Relaxed structures: NbMoN2

In NbMoN2, one Nb atom in 8 (site 2 of 2) was replaced by Zr or Ta. All runs used one cell of 32 atoms, in which the atoms and the lattice relaxed.

Zr substituting for Nb (site 2 of 2) in NbMoN2 (P3m1), 1 in 8, relaxed in PBE:
{"group": "P3m1", "cell": {"a": 5.821, "c": 11.539}, "sites": [["Mo", "1a", 0, 0, 0.7542], ["Mo", "1a", 0, 0, 0.9994], ["Mo", "3d", 0.5005, 0.001, 0.7538], ["Mo", "3d", 0.5064, 0.0128, 0.9993], ["N", "1b", "1/3", "2/3", 0.636], ["N", "1b", "1/3", "2/3", 0.8728], ["N", "1c", "2/3", "1/3", 0.1239], ["N", "1c", "2/3", "1/3", 0.371], ["N", "3d", 0.1668, 0.3336, 0.1208], ["N", "3d", 0.1685, 0.337, 0.3686], ["N", "3d", 0.3332, 0.1666, 0.8706], ["N", "3d", 0.3364, 0.1682, 0.6375], ["Nb", "1a", 0, 0, 0.2464], ["Nb", "3d", 0.0013, 0.5006, 0.2469], ["Nb", "3d", 0.0017, 0.5009, 0.5009], ["Zr", "1a", 0, 0, 0.5008]]}

Ta substituting for Nb (site 2 of 2) in NbMoN2 (P3m1), 1 in 8, relaxed in PBE:
{"group": "P3m1", "cell": {"a": 5.802, "c": 11.524}, "sites": [["Mo", "1a", 0, 0, 0.7534], ["Mo", "1a", 0, 0, 0.9993], ["Mo", "3d", 0.0005, 0.5002, 0.753], ["Mo", "3d", 0.5055, 0.011, 0.9994], ["N", "1b", "1/3", "2/3", 0.6354], ["N", "1b", "1/3", "2/3", 0.8724], ["N", "1c", "2/3", "1/3", 0.1246], ["N", "1c", "2/3", "1/3", 0.3711], ["N", "3d", 0.1655, 0.331, 0.3715], ["N", "3d", 0.1667, 0.3333, 0.1215], ["N", "3d", 0.3311, 0.1656, 0.6344], ["N", "3d", 0.3334, 0.1667, 0.8698], ["Nb", "1a", 0, 0, 0.247], ["Nb", "3d", 0.0006, 0.5003, 0.2478], ["Nb", "3d", 0.5, 0, 0.5013], ["Ta", "1a", 0, 0, 0.5009]]}
